Relaxed structures: MnFe2Si

In MnFe2Si, one Fe atom in 16 was replaced by Ti, V or W. All runs used one cell of 32 atoms, in which the atoms and the lattice relaxed.

Ti substituting for Fe in MnFe2Si (Fm-3m), 1 in 16, spin-polarized, relaxed in PBEsol:
{"group": "F-43m", "cell": {"a": 11.108}, "sites": [["Fe", "4b", 0, 0, 0.5], ["Fe", "4c", 0.25, 0.25, 0.25], ["Fe", "4d", 0.25, 0.25, 0.75], ["Fe", "24f", 0, 0, 0.2496], ["Fe", "24g", 0.0005, 0.25, 0.25], ["Mn", "16e", 0.1246, 0.1246, 0.6246], ["Mn", "16e", 0.1272, 0.1272, 0.1272], ["Si", "16e", 0.1248, 0.1248, 0.3752], ["Si", "16e", 0.1303, 0.1303, 0.8697], ["Ti", "4a", 0, 0, 0]]}

Ti substituting for Fe in MnFe2Si (Fm-3m), 1 in 16, spin-polarized, relaxed in r2SCAN (doubtful):
{"group": "F-43m", "cell": {"a": 11.256}, "sites": [["Fe", "4b", 0, 0, 0.5], ["Fe", "4c", 0.25, 0.25, 0.25], ["Fe", "4d", 0.25, 0.25, 0.75], ["Fe", "24f", 0, 0, 0.2501], ["Fe", "24g", 0.0007, 0.25, 0.25], ["Mn", "16e", 0.1248, 0.1248, 0.6248], ["Mn", "16e", 0.1283, 0.1283, 0.1283], ["Si", "16e", 0.1253, 0.1253, 0.3747], ["Si", "16e", 0.1319, 0.1319, 0.8681], ["Ti", "4a", 0, 0, 0]]}

V substituting for Fe in MnFe2Si (Fm-3m), 1 in 16, spin-polarized, relaxed in PBEsol (doubtful):
{"group": "F-43m", "cell": {"a": 11.069}, "sites": [["Fe", "4b", 0, 0, 0.5], ["Fe", "4c", 0.25, 0.25, 0.25], ["Fe", "4d", 0.25, 0.25, 0.75], ["Fe", "24f", 0, 0, 0.253], ["Fe", "24g", 0.0008, 0.25, 0.25], ["Mn", "16e", 0.1233, 0.1233, 0.1233], ["Mn", "16e", 0.1246, 0.1246, 0.6246], ["Si", "16e", 0.126, 0.126, 0.374], ["Si", "16e", 0.1282, 0.1282, 0.8718], ["V", "4a", 0, 0, 0]]}

V substituting for Fe in MnFe2Si (Fm-3m), 1 in 16, spin-polarized, relaxed in r2SCAN (doubtful):
{"group": "F-43m", "cell": {"a": 11.186}, "sites": [["Fe", "4b", 0, 0, 0.5], ["Fe", "4c", 0.25, 0.25, 0.25], ["Fe", "4d", 0.25, 0.25, 0.75], ["Fe", "24f", 0, 0, 0.252], ["Fe", "24g", 0.0017, 0.25, 0.25], ["Mn", "16e", 0.124, 0.124, 0.124], ["Mn", "16e", 0.1252, 0.1252, 0.6252], ["Si", "16e", 0.1261, 0.1261, 0.3739], ["Si", "16e", 0.1297, 0.1297, 0.8703], ["V", "4a", 0, 0, 0]]}

W substituting for Fe in MnFe2Si (Fm-3m), 1 in 16, spin-polarized, relaxed in PBEsol:
{"group": "F-43m", "cell": {"a": 11.113}, "sites": [["Fe", "4b", 0, 0, 0.5], ["Fe", "4c", 0.25, 0.25, 0.25], ["Fe", "4d", 0.25, 0.25, 0.75], ["Fe", "24f", 0, 0, 0.253], ["Fe", "24g", 0.0013, 0.25, 0.25], ["Mn", "16e", 0.1245, 0.1245, 0.6245], ["Mn", "16e", 0.1266, 0.1266, 0.1266], ["Si", "16e", 0.1252, 0.1252, 0.3748], ["Si", "16e", 0.1299, 0.1299, 0.8701], ["W", "4a", 0, 0, 0]]}

W substituting for Fe in MnFe2Si (Fm-3m), 1 in 16, spin-polarized, relaxed in r2SCAN (doubtful):
{"group": "F-43m", "cell": {"a": 11.238}, "sites": [["Fe", "4b", 0, 0, 0.5], ["Fe", "4c", 0.25, 0.25, 0.25], ["Fe", "4d", 0.25, 0.25, 0.75], ["Fe", "24f", 0, 0, 0.252], ["Fe", "24g", 0.0025, 0.25, 0.25], ["Mn", "16e", 0.1253, 0.1253, 0.6253], ["Mn", "16e", 0.127, 0.127, 0.127], ["Si", "16e", 0.1252, 0.1252, 0.3748], ["Si", "16e", 0.1311, 0.1311, 0.8689], ["W", "4a", 0, 0, 0]]}
